Relaxed structures: BaAl2O4

A uniaxial stress strained BaAl2O4 along [0001]. Positive strain is tensile. The atoms and the rest of the lattice relaxed, so that the only stress is the imposed one.

BaAl2O4 (P6322), -1.5% uniaxial strain along [0001], relaxed in HSE06 (VASP):
{"group": "P6_322", "cell": {"a": 5.226, "c": 8.754}, "sites": [["Al", "4f", "1/3", "2/3", 0.0528], ["Ba", "2b", 0, 0, 0.25], ["O", "2c", "1/3", "2/3", 0.25], ["O", "6g", 0, 0.3545, 0.5]]}

BaAl2O4 (P6322), -1.5% uniaxial strain along [0001], relaxed in PBEsol (VASP):
{"group": "P6_322", "cell": {"a": 5.205, "c": 8.746}, "sites": [["Al", "4f", "1/3", "2/3", 0.052], ["Ba", "2b", 0, 0, 0.25], ["O", "2c", "1/3", "2/3", 0.25], ["O", "6g", 0, 0.3476, 0.5]]}

BaAl2O4 (P6322), -1.5% uniaxial strain along [0001], relaxed in r2SCAN (VASP):
{"group": "P6_322", "cell": {"a": 5.222, "c": 8.759}, "sites": [["Al", "4f", "1/3", "2/3", 0.0527], ["Ba", "2b", 0, 0, 0.25], ["O", "2c", "1/3", "2/3", 0.25], ["O", "6g", 0, 0.354, 0.5]]}

BaAl2O4 (P6322), +1.5% uniaxial strain along [0001], relaxed in HSE06 (VASP):
{"group": "P6_322", "cell": {"a": 5.192, "c": 9.021}, "sites": [["Al", "4f", "1/3", "2/3", 0.0554], ["Ba", "2b", 0, 0, 0.25], ["O", "2c", "1/3", "2/3", 0.25], ["O", "6g", 0, 0.3544, 0.5]]}

BaAl2O4 (P6322), +1.5% uniaxial strain along [0001], relaxed in PBEsol (VASP):
{"group": "P6_322", "cell": {"a": 5.168, "c": 9.012}, "sites": [["Al", "4f", "1/3", "2/3", 0.0547], ["Ba", "2b", 0, 0, 0.25], ["O", "2c", "1/3", "2/3", 0.25], ["O", "6g", 0, 0.3473, 0.5]]}

BaAl2O4 (P6322), +1.5% uniaxial strain along [0001], relaxed in r2SCAN (VASP):
{"group": "P6_322", "cell": {"a": 5.186, "c": 9.026}, "sites": [["Al", "4f", "1/3", "2/3", 0.0553], ["Ba", "2b", 0, 0, 0.25], ["O", "2c", "1/3", "2/3", 0.25], ["O", "6g", 0, 0.3536, 0.5]]}

BaAl2O4 (P6322), +3% uniaxial strain along [0001], relaxed in HSE06 (VASP):
{"group": "P6_322", "cell": {"a": 5.176, "c": 9.154}, "sites": [["Al", "4f", "1/3", "2/3", 0.0564], ["Ba", "2b", 0, 0, 0.25], ["O", "2c", "1/3", "2/3", 0.25], ["O", "6g", 0, 0.3545, 0.5]]}

BaAl2O4 (P6322), +3% uniaxial strain along [0001], relaxed in PBEsol (VASP):
{"group": "P6_322", "cell": {"a": 5.151, "c": 9.145}, "sites": [["Al", "4f", "1/3", "2/3", 0.0559], ["Ba", "2b", 0, 0, 0.25], ["O", "2c", "1/3", "2/3", 0.25], ["O", "6g", 0, 0.3471, 0.5]]}

BaAl2O4 (P6322), +3% uniaxial strain along [0001], relaxed in r2SCAN (VASP):
{"group": "P6_322", "cell": {"a": 5.17, "c": 9.159}, "sites": [["Al", "4f", "1/3", "2/3", 0.0565], ["Ba", "2b", 0, 0, 0.25], ["O", "2c", "1/3", "2/3", 0.25], ["O", "6g", 0, 0.3536, 0.5]]}

BaAl2O4 (P6322), +3% uniaxial strain along [0001], other dimensions held, relaxed in HSE06 (VASP):
{"group": "P6_322", "cell": {"a": 5.209, "c": 9.154}, "sites": [["Al", "4f", "1/3", "2/3", 0.0563], ["Ba", "2b", 0, 0, 0.25], ["O", "2c", "1/3", "2/3", 0.25], ["O", "6g", 0, 0.3571, 0.5]]}

BaAl2O4 (P6322), +3% uniaxial strain along [0001], other dimensions held, relaxed in PBEsol (VASP):
{"group": "P6_322", "cell": {"a": 5.186, "c": 9.145}, "sites": [["Al", "4f", "1/3", "2/3", 0.0558], ["Ba", "2b", 0, 0, 0.25], ["O", "2c", "1/3", "2/3", 0.25], ["O", "6g", 0, 0.3499, 0.5]]}

BaAl2O4 (P6322), +3% uniaxial strain along [0001], other dimensions held, relaxed in r2SCAN (VASP):
{"group": "P6_322", "cell": {"a": 5.204, "c": 9.159}, "sites": [["Al", "4f", "1/3", "2/3", 0.0564], ["Ba", "2b", 0, 0, 0.25], ["O", "2c", "1/3", "2/3", 0.25], ["O", "6g", 0, 0.3563, 0.5]]}
